Relaxed structures from a DFT study of vanadium (V, which isn't a vacancy) on Ti's site in TiO2 (P42/mnm)

They can include metastable forms and reference structures, such as a clean host or a free molecule. Learned potentials proposed many of the starting structures, and made any amorphous part.

A periodic cell (O52Ti25V, charge +1), relaxed in DD-RSH-CAM:
78
Lattice="9.1927 0 -2.9531 0 4.5963 -8.8593 4.5963 9.1927 0" pbc="T T T"
O 8.331 5.43 -10.469
Ti 6.756 7.003 -10.339
O 10.076 8.307 -10.341
O 8.302 10.081 -10.333
Ti 11.413 11.441 -10.251
O 10.09 12.894 -10.344
Ti 4.597 4.577 -8.859
O 1.433 6.031 -8.863
O 6.013 6.006 -8.875
O 10.588 6.006 -8.871
O 3.188 7.8 -8.862
O 7.781 7.776 -8.875
Ti 9.11 9.182 -8.858
O 5.999 10.604 -8.858
O 7.792 12.375 -8.862
O 12.383 12.376 -8.857
Ti 9.271 4.536 -8.844
Ti 4.55 9.186 -8.817
O 10.602 10.605 -8.847
O 0.887 3.708 -7.413
O 5.484 3.718 -7.376
O 3.71 5.489 -7.392
O 8.303 5.474 -7.392
Ti 6.919 6.845 -7.375
Ti 2.24 6.87 -7.426
O 5.476 8.316 -7.383
O 10.078 8.307 -7.386
O 3.703 10.091 -7.373
O 8.302 10.075 -7.381
O 12.909 10.086 -7.359
Ti 6.845 11.528 -7.399
Ti 11.569 11.459 -7.339
Ti 4.578 4.608 -5.962
O 3.182 3.197 -5.904
O 7.794 3.182 -5.883
Ti 9.175 4.582 -5.895
O 6.007 6.007 -5.908
O 10.586 6.006 -5.903
O 3.195 7.804 -5.897
O 7.789 7.778 -5.91
Ti 4.626 9.214 -5.908
Ti 9.187 9.185 -5.931
O 6.003 10.606 -5.906
O 10.612 10.602 -5.887
Ti 11.392 6.856 -4.506
Ti 2.328 6.98 -4.49
Ti 2.36 2.279 -4.428
Ti 6.755 2.398 -4.406
O 0.883 3.707 -4.444
O 5.472 3.719 -4.43
O 10.076 3.717 -4.429
O 3.696 5.506 -4.436
O 8.302 5.489 -4.435
Ti 6.926 6.857 -4.42
O 5.492 8.306 -4.407
O 10.082 8.301 -4.424
O 8.3 10.085 -4.433
O 12.931 10.027 -4.291
O 5.974 1.433 -2.952
O 3.184 3.206 -2.969
O 7.762 3.209 -2.952
Ti 4.496 4.683 -2.96
O 5.992 6.013 -2.955
O 3.18 7.793 -2.951
O 7.782 7.788 -2.954
O 1.403 1.401 -2.944
Ti 9.186 4.56 -2.93
O 10.619 6.027 -2.948
O 12.434 7.851 -2.948
Ti 4.683 9.128 -2.948
Ti 9.167 9.171 -2.943
V 13.522 9.158 -2.948
O 3.711 0.887 -1.479
Ti 2.274 2.273 -1.465
O 5.466 3.721 -1.478
O 3.689 5.505 -1.476
Ti 6.85 6.912 -1.46
O 5.48 8.299 -1.445

A periodic cell (O52Ti25V, net moment 1 μB), relaxed in DD-RSH-CAM:
78
Lattice="9.1927 0 -2.9531 0 4.5963 -8.8593 4.5963 9.1927 0" pbc="T T T"
O 8.292 5.492 -10.333
Ti 6.876 6.892 -10.333
O 10.068 8.309 -10.339
O 8.293 10.091 -10.339
Ti 11.453 11.456 -10.293
O 10.076 12.904 -10.342
Ti 4.579 4.592 -8.851
Ti 9.179 4.61 -8.893
O 1.382 5.994 -8.86
O 5.998 6.013 -8.861
O 10.592 6.015 -8.863
O 3.173 7.786 -8.863
O 7.778 7.793 -8.863
Ti 9.151 9.175 -8.862
O 5.993 10.614 -8.858
O 10.597 10.614 -8.873
O 7.776 12.387 -8.862
O 12.376 12.39 -8.858
Ti 4.555 9.182 -8.849
O 0.877 3.715 -7.381
O 5.477 3.715 -7.385
O 3.694 5.488 -7.387
O 8.293 5.496 -7.377
Ti 2.246 6.868 -7.418
Ti 6.883 6.888 -7.373
O 5.472 8.314 -7.387
O 10.075 8.315 -7.391
O 3.692 10.097 -7.395
O 8.295 10.088 -7.384
O 12.888 10.097 -7.388
Ti 6.865 11.503 -7.388
Ti 11.517 11.496 -7.368
O 3.179 3.196 -5.904
O 7.782 3.194 -5.91
Ti 4.591 4.596 -5.909
Ti 9.189 4.586 -5.931
O 5.998 6.011 -5.908
O 10.593 6.013 -5.898
O 3.181 7.791 -5.908
O 7.777 7.791 -5.908
Ti 4.611 9.199 -5.886
Ti 9.185 9.204 -5.916
O 5.994 10.609 -5.909
O 10.598 10.609 -5.906
Ti 2.332 6.931 -4.471
Ti 11.447 6.863 -4.489
Ti 2.312 2.314 -4.428
Ti 6.886 2.284 -4.417
O 0.883 3.717 -4.421
O 5.475 3.712 -4.431
O 10.069 3.713 -4.427
O 3.7 5.496 -4.434
O 8.292 5.498 -4.424
Ti 6.903 6.891 -4.424
O 5.477 8.314 -4.438
O 10.079 8.307 -4.431
O 8.298 10.091 -4.434
O 12.89 10.088 -4.434
O 1.399 1.412 -2.953
O 6.001 1.413 -2.954
O 3.177 3.191 -2.953
O 7.777 3.2 -2.955
Ti 9.169 4.588 -2.966
O 5.994 6.011 -2.952
O 10.614 6.036 -2.955
O 3.182 7.792 -2.961
O 7.775 7.794 -2.957
O 12.437 7.857 -2.958
V 13.682 9.105 -2.955
Ti 9.177 9.177 -2.952
Ti 4.59 4.596 -2.948
Ti 4.599 9.2 -2.922
O 3.697 0.891 -1.481
Ti 2.272 2.274 -1.47
O 5.473 3.711 -1.479
O 3.692 5.499 -1.478
Ti 6.873 6.893 -1.468
O 5.472 8.31 -1.48

A periodic cell (O52Ti25V, charge -1, net moment 2 μB), relaxed in DD-RSH-CAM:
78
Lattice="9.1927 0 -2.9531 0 4.5963 -8.8593 4.5963 9.1927 0" pbc="T T T"
O 8.282 5.509 -10.273
Ti 6.921 6.867 -10.335
O 10.086 8.298 -10.334
O 8.306 10.076 -10.336
Ti 11.5 11.492 -10.346
O 10.083 12.898 -10.333
V 0.002 4.597 -8.859
Ti 4.595 4.602 -8.853
Ti 9.197 4.592 -8.897
O 1.425 6.016 -8.858
O 5.995 6.012 -8.851
O 10.605 6.007 -8.855
O 3.194 7.79 -8.858
O 7.779 7.79 -8.851
Ti 9.187 9.207 -8.864
O 6 10.61 -8.857
O 10.596 10.598 -8.858
O 7.778 12.388 -8.859
O 12.378 12.381 -8.86
Ti 4.608 9.188 -8.85
O 5.483 3.709 -7.387
O 3.705 5.485 -7.38
O 8.301 5.491 -7.37
Ti 2.286 6.896 -7.385
Ti 6.908 6.891 -7.383
O 5.487 8.308 -7.384
O 10.085 8.302 -7.381
O 3.709 10.086 -7.383
O 8.308 10.076 -7.382
O 12.898 10.088 -7.395
Ti 6.873 11.516 -7.374
Ti 11.498 11.485 -7.394
O 0.915 3.681 -7.32
O 3.201 3.18 -5.897
O 7.776 3.195 -5.916
Ti 4.603 4.593 -5.897
Ti 9.196 4.599 -5.927
O 6.006 6.004 -5.906
O 10.6 6.001 -5.909
O 3.193 7.787 -5.903
O 7.787 7.785 -5.905
Ti 4.595 9.189 -5.884
Ti 9.196 9.196 -5.914
O 6.017 10.592 -5.895
O 10.593 10.608 -5.915
O 12.879 10.107 -4.492
Ti 2.298 2.301 -4.421
Ti 6.922 2.272 -4.436
O 0.895 3.702 -4.416
O 5.485 3.712 -4.429
O 10.084 3.703 -4.428
O 3.708 5.488 -4.431
O 8.306 5.481 -4.427
Ti 2.302 6.893 -4.428
Ti 6.888 6.899 -4.431
Ti 11.508 6.891 -4.428
O 5.492 8.297 -4.441
O 10.088 8.304 -4.431
O 8.31 10.081 -4.424
O 1.416 1.409 -2.952
O 6.015 1.4 -2.952
O 3.196 3.19 -2.953
O 7.793 3.179 -2.954
Ti 9.187 4.598 -2.961
O 6.014 5.997 -2.96
O 10.6 6 -2.954
O 3.188 7.782 -2.957
O 7.798 7.776 -2.961
O 12.367 7.772 -2.953
Ti 9.197 9.185 -2.958
Ti 4.607 4.582 -2.947
Ti 4.601 9.194 -2.913
O 3.71 0.89 -1.479
Ti 2.294 2.297 -1.465
O 5.486 3.713 -1.475
O 3.707 5.491 -1.478
Ti 6.873 6.916 -1.477
O 5.511 8.279 -1.538

A periodic cell (O52Ti25V, charge -2, net moment 3 μB), relaxed in DD-RSH-CAM:
78
Lattice="9.1927 0 -2.9531 0 4.5963 -8.8593 4.5963 9.1927 0" pbc="T T T"
Ti 11.497 11.482 -10.367
Ti 6.925 6.857 -10.332
O 10.084 8.295 -10.327
O 8.305 10.067 -10.336
O 10.079 12.897 -10.327
O 8.253 5.536 -10.21
V 0.002 4.596 -8.859
Ti 4.594 4.604 -8.853
Ti 9.192 4.591 -8.919
O 10.611 6.01 -8.859
O 1.476 6.064 -8.857
O 3.218 7.815 -8.856
Ti 9.185 9.208 -8.869
O 6.003 10.618 -8.856
O 10.585 10.593 -8.851
O 7.778 12.392 -8.858
O 12.368 12.375 -8.867
O 5.977 6.02 -8.841
O 7.77 7.804 -8.843
Ti 4.617 9.194 -8.845
O 5.482 3.712 -7.392
O 3.707 5.486 -7.375
O 8.298 5.493 -7.36
Ti 2.289 6.898 -7.396
Ti 6.912 6.889 -7.385
O 5.493 8.313 -7.385
O 10.085 8.296 -7.378
O 3.71 10.088 -7.382
O 8.307 10.072 -7.378
O 12.899 10.093 -7.408
Ti 6.869 11.521 -7.365
Ti 11.501 11.48 -7.396
O 0.943 3.655 -7.256
O 3.218 3.175 -5.886
O 7.765 3.208 -5.929
Ti 4.602 4.588 -5.894
Ti 9.198 4.601 -5.935
O 6.006 6.005 -5.906
O 10.594 5.995 -5.919
O 3.201 7.794 -5.893
O 7.788 7.783 -5.905
Ti 4.595 9.188 -5.877
Ti 9.194 9.2 -5.918
O 6.029 10.581 -5.882
O 10.575 10.613 -5.926
O 12.851 10.133 -4.556
O 5.496 8.295 -4.45
Ti 2.294 2.308 -4.415
Ti 6.926 2.268 -4.447
O 0.894 3.696 -4.404
O 5.486 3.717 -4.433
O 10.083 3.701 -4.429
O 3.708 5.492 -4.433
O 8.3 5.476 -4.426
Ti 2.302 6.894 -4.43
Ti 6.883 6.9 -4.428
Ti 11.505 6.89 -4.414
O 10.087 8.303 -4.436
O 8.312 10.077 -4.419
O 6.016 1.397 -2.953
O 3.209 3.196 -2.96
O 7.791 3.17 -2.956
Ti 9.177 4.593 -2.966
O 6.024 5.985 -2.968
O 10.574 5.972 -2.955
O 12.319 7.725 -2.954
O 3.182 7.777 -2.953
O 7.816 7.768 -2.97
Ti 9.198 9.184 -2.959
O 1.425 1.412 -2.944
Ti 4.609 4.58 -2.942
Ti 4.603 9.196 -2.892
O 5.541 8.252 -1.602
O 3.714 0.891 -1.484
O 5.488 3.721 -1.475
O 3.709 5.494 -1.485
Ti 6.868 6.928 -1.479
Ti 2.297 2.307 -1.447

A periodic cell (O52Ti25V, charge -3), relaxed in DD-RSH-CAM:
78
Lattice="9.1927 0 -2.9531 0 4.5963 -8.8593 4.5963 9.1927 0" pbc="T T T"
Ti 11.488 11.475 -10.352
O 8.265 5.52 -10.27
Ti 6.901 6.884 -10.344
O 10.071 8.293 -10.332
O 8.303 10.083 -10.334
O 10.071 12.906 -10.333
Ti 4.595 4.6 -8.85
Ti 9.166 4.588 -8.921
O 1.398 5.997 -8.862
O 10.594 5.999 -8.853
O 3.175 7.784 -8.856
O 7.758 7.807 -8.853
Ti 9.177 9.209 -8.875
O 5.999 10.595 -8.862
O 10.585 10.604 -8.861
O 7.772 12.383 -8.861
O 12.365 12.393 -8.856
O 5.986 6.015 -8.843
Ti 4.606 9.21 -8.837
O 5.468 3.71 -7.385
O 3.688 5.481 -7.379
O 8.293 5.501 -7.366
Ti 2.26 6.885 -7.38
Ti 6.898 6.895 -7.385
Ti 11.468 6.885 -7.375
O 5.475 8.31 -7.385
O 10.077 8.303 -7.378
O 3.695 10.096 -7.386
O 8.297 10.08 -7.384
O 12.883 10.09 -7.396
Ti 6.864 11.503 -7.362
Ti 11.497 11.485 -7.392
O 0.893 3.68 -7.333
O 3.187 3.182 -5.902
O 7.761 3.208 -5.914
Ti 4.572 4.586 -5.898
Ti 9.197 4.601 -5.949
O 5.999 6 -5.909
O 10.59 6.002 -5.903
O 3.179 7.791 -5.91
O 7.772 7.796 -5.898
Ti 4.567 9.154 -5.867
Ti 9.179 9.188 -5.917
O 6.013 10.589 -5.903
O 10.581 10.616 -5.908
O 12.869 10.111 -4.483
Ti 2.275 2.279 -4.411
Ti 6.893 2.291 -4.443
O 0.882 3.703 -4.412
O 5.473 3.714 -4.428
O 10.077 3.705 -4.427
O 3.696 5.494 -4.43
O 8.292 5.486 -4.422
Ti 6.873 6.876 -4.434
Ti 11.509 6.923 -4.432
O 5.473 8.293 -4.445
O 10.08 8.309 -4.431
O 8.296 10.083 -4.426
V 9.183 0.008 -2.956
O 1.405 1.397 -2.954
O 5.999 1.414 -2.954
O 3.184 3.187 -2.956
Ti 9.18 4.603 -2.98
O 6.009 5.989 -2.956
O 10.592 6.008 -2.951
O 3.176 7.79 -2.957
O 7.785 7.78 -2.963
O 12.373 7.796 -2.951
Ti 9.185 9.191 -2.952
O 7.769 3.201 -2.947
Ti 4.588 4.593 -2.939
Ti 4.598 9.206 -2.892
O 3.7 0.894 -1.48
Ti 2.303 2.316 -1.452
O 5.466 3.71 -1.473
O 3.692 5.493 -1.478
Ti 6.879 6.931 -1.474
O 5.506 8.278 -1.543

A periodic cell (O52Ti25V, charge -3, net moment 4 μB), relaxed in DD-RSH-CAM:
78
Lattice="9.1927 0 -2.9531 0 4.5963 -8.8593 4.5963 9.1927 0" pbc="T T T"
Ti 11.494 11.485 -10.358
O 8.262 5.495 -10.275
Ti 6.902 6.86 -10.333
O 10.081 8.295 -10.334
O 8.308 10.074 -10.333
O 10.097 12.909 -10.324
Ti 4.599 4.597 -8.854
Ti 9.203 4.604 -8.901
O 1.426 6.015 -8.875
O 5.993 6.006 -8.865
O 10.574 5.969 -8.948
O 3.197 7.794 -8.877
O 7.787 7.793 -8.875
Ti 9.178 9.197 -8.874
O 10.596 10.595 -8.863
Ti 4.613 9.198 -8.845
O 5.999 10.607 -8.843
O 7.779 12.391 -8.841
O 12.377 12.374 -8.849
O 5.479 3.69 -7.398
O 3.699 5.47 -7.391
O 8.319 5.495 -7.369
Ti 2.281 6.88 -7.363
Ti 6.906 6.9 -7.355
O 5.5 8.318 -7.396
O 10.085 8.329 -7.387
O 3.713 10.103 -7.394
O 8.31 10.095 -7.391
O 12.878 10.081 -7.399
Ti 6.878 11.514 -7.371
Ti 11.497 11.494 -7.393
O 0.901 3.665 -7.321
O 5.972 5.971 -6.008
O 3.23 7.817 -6.005
O 7.819 7.822 -5.994
O 3.202 3.181 -5.896
O 7.773 3.192 -5.923
Ti 4.616 4.609 -5.897
Ti 9.227 4.624 -5.924
Ti 4.567 9.162 -5.884
Ti 9.183 9.183 -5.929
O 6.021 10.597 -5.889
O 10.591 10.61 -5.907
O 10.567 5.969 -5.815
Ti 11.515 6.903 -4.453
O 12.889 10.13 -4.489
Ti 2.294 2.292 -4.42
Ti 6.924 2.277 -4.445
O 0.906 3.709 -4.413
O 5.504 3.717 -4.431
O 10.083 3.686 -4.416
O 3.738 5.48 -4.432
O 8.304 5.456 -4.415
Ti 2.303 6.896 -4.431
Ti 6.891 6.889 -4.43
O 5.46 8.306 -4.442
O 10.072 8.301 -4.429
O 8.3 10.074 -4.421
O 1.418 1.411 -2.959
O 6.018 1.407 -2.96
O 3.198 3.188 -2.955
Ti 9.188 4.599 -2.964
Ti 9.173 9.167 -2.956
O 7.792 3.18 -2.949
Ti 4.627 4.598 -2.942
O 5.978 5.959 -2.858
O 10.587 5.995 -2.925
O 3.219 7.818 -2.856
O 7.837 7.807 -2.867
O 12.363 7.775 -2.941
Ti 4.596 9.188 -2.913
O 3.719 0.899 -1.474
Ti 2.31 2.31 -1.452
O 5.479 3.696 -1.465
O 3.701 5.479 -1.467
Ti 6.872 6.921 -1.499
O 5.523 8.298 -1.533
V 0.001 0.004 0
